Relaxed structures: GaSb

In GaSb, a fraction x of the Sb atoms was replaced by As. Every composition used one cell of 8 atoms with 4 of these sites, and the atoms and the lattice relaxed.

Ga4Sb3As (P-43m), relaxed in LDA (VASP):
{"group": "P-43m", "cell": {"a": 5.95}, "sites": [["As", "1b", 0.5, 0.5, 0.5], ["Ga", "4e", 0.259, 0.259, 0.741], ["Sb", "3d", 0, 0, 0.5]]}

Ga2SbAs (P-4m2), relaxed in LDA (VASP):
{"group": "P-4m2", "cell": {"a": 4.127, "c": 5.846}, "sites": [["As", "1d", 0, 0, 0.5], ["Ga", "2g", 0, 0.5, 0.2675], ["Sb", "1b", 0.5, 0.5, 0]]}

Ga4SbAs3 (P-43m), relaxed in LDA (VASP) (doubtful):
{"group": "P-43m", "cell": {"a": 5.728}, "sites": [["As", "3c", 0, 0.5, 0.5], ["Ga", "4e", 0.2585, 0.2585, 0.2585], ["Sb", "1a", 0, 0, 0]]}
